Relaxed structures: FeSO4

In FeSO4, the spins of the Fe atoms were started parallel, alternating in sign from one plane of Fe to the next, or absent. The atoms, the lattice and the sizes of the moments relaxed in each state.

FeSO4 (Cmcm), spins ferromagnetic, relaxed in PBE:
{"group": "Cmcm", "cell": {"a": 5.306, "b": 8.116, "c": 6.74}, "sites": [["Fe", "4a", 0, 0, 0], ["O", "8f", 0, 0.2418, 0.0671], ["O", "8g", 0.2329, 0.4505, 0.25], ["S", "4c", 0, 0.3432, 0.25]]}

FeSO4 (Cmcm), spins alternating (001) planes, relaxed in PBE:
{"group": "Cmcm", "cell": {"a": 5.316, "b": 8.101, "c": 6.724}, "sites": [["Fe", "4a", 0, 0, 0], ["O", "8f", 0, 0.2424, 0.5665], ["O", "8g", 0.2327, 0.4513, 0.75], ["S", "4c", 0, 0.3439, 0.75]]}

FeSO4 (Cmcm), spins alternating (010) planes, relaxed in PBE:
{"group": "Cmcm", "cell": {"a": 5.305, "b": 8.114, "c": 6.732}, "sites": [["Fe", "4a", 0, 0, 0], ["O", "8f", 0, 0.2417, 0.0669], ["O", "8g", 0.233, 0.4504, 0.25], ["S", "4c", 0, 0.3432, 0.25]]}

FeSO4 (started in Cmcm), spins alternating (110) planes, relaxed in PBE:
{"group": "P2_1/m", "cell": {"a": 4.847, "b": 6.733, "c": 4.849, "beta": 113.66}, "sites": [["Fe", "2a", 0, 0, 0], ["O", "2e", 0.2182, 0.25, 0.3169], ["O", "2e", 0.3162, 0.75, 0.2169], ["O", "4f", 0.2418, 0.067, 0.7583], ["S", "2e", 0.3434, 0.25, 0.6569]]}

FeSO4 (Cmcm), no spin, relaxed in PBE:
{"group": "Cmcm", "cell": {"a": 5.109, "b": 7.896, "c": 6.179}, "sites": [["Fe", "4a", 0, 0, 0], ["O", "8f", 0, 0.2489, 0.049], ["O", "8g", 0.242, 0.4646, 0.25], ["S", "4c", 0, 0.3475, 0.25]]}
